Relaxed structures: Na2S

In Na2S, one Na atom in 16 (3-fold site) was replaced by Ca or Cd. All runs used one cell of 24 atoms, in which the atoms and the lattice relaxed.

Ca substituting for Na (3-fold site) in Na2S (Pnma), 1 in 16, relaxed in PBEsol (GPAW):
24
Lattice="-7.1508 4.3054 -0.1001 7.1508 4.3054 0.1001 -0.1175 4.3054 -8.5217" pbc="T T T"
Na -2.754 9.608 -7.976
Na 4.397 9.766 -7.876
S 1.594 5.302 -7.533
S 1.594 9.767 -7.533
Na -0.308 7.534 -7.106
Ca -0.313 11.84 -7.015
Na -3.765 7.534 -5.698
Na 3.38 7.534 -5.605
S -1.755 5.293 -5.361
S -1.755 9.775 -5.361
Na 1.031 5.412 -4.816
Na 1.031 9.657 -4.816
Na -1.015 3.229 -3.614
Na -1.113 7.534 -3.622
S 1.705 7.534 -3.276
S 1.814 3.229 -3.244
Na -3.474 5.291 -2.951
Na 3.677 5.472 -2.851
Na 0.145 1.122 -1.424
Na 0.145 5.336 -1.424
S -1.857 3.229 -1.043
Na -4.645 3.229 -0.758
S -1.719 7.534 -0.799
Na 2.55 3.229 -0.558

Cd substituting for Na (3-fold site) in Na2S (Pnma), 1 in 16, spin-polarized, relaxed in PBEsol (GPAW):
24
Lattice="-7.0589 4.316 0.0633 7.0589 4.316 -0.0633 0.0744 4.316 -8.3824" pbc="T T T"
Na 4.702 9.724 -7.756
Na -2.357 9.698 -7.692
S 1.846 5.396 -7.487
S 1.846 9.711 -7.487
Cd 0.071 11.869 -7.133
Na -0.093 7.553 -6.944
Na 3.451 7.553 -5.601
Na -3.699 7.553 -5.496
S -1.793 5.473 -5.039
S -1.793 9.633 -5.039
Na 0.999 5.328 -4.844
Na 0.999 9.778 -4.844
Na -1.01 3.237 -3.68
Na -0.994 7.553 -3.514
S 1.757 7.553 -3.329
S 1.751 3.237 -3.163
Na -3.398 5.348 -2.76
Na 3.661 5.442 -2.824
Na 0.178 1.19 -1.465
Na 0.178 5.284 -1.465
S -1.796 3.237 -0.952
S -1.659 7.553 -0.841
Na -4.545 3.237 -0.626
Na 2.589 3.237 -0.606
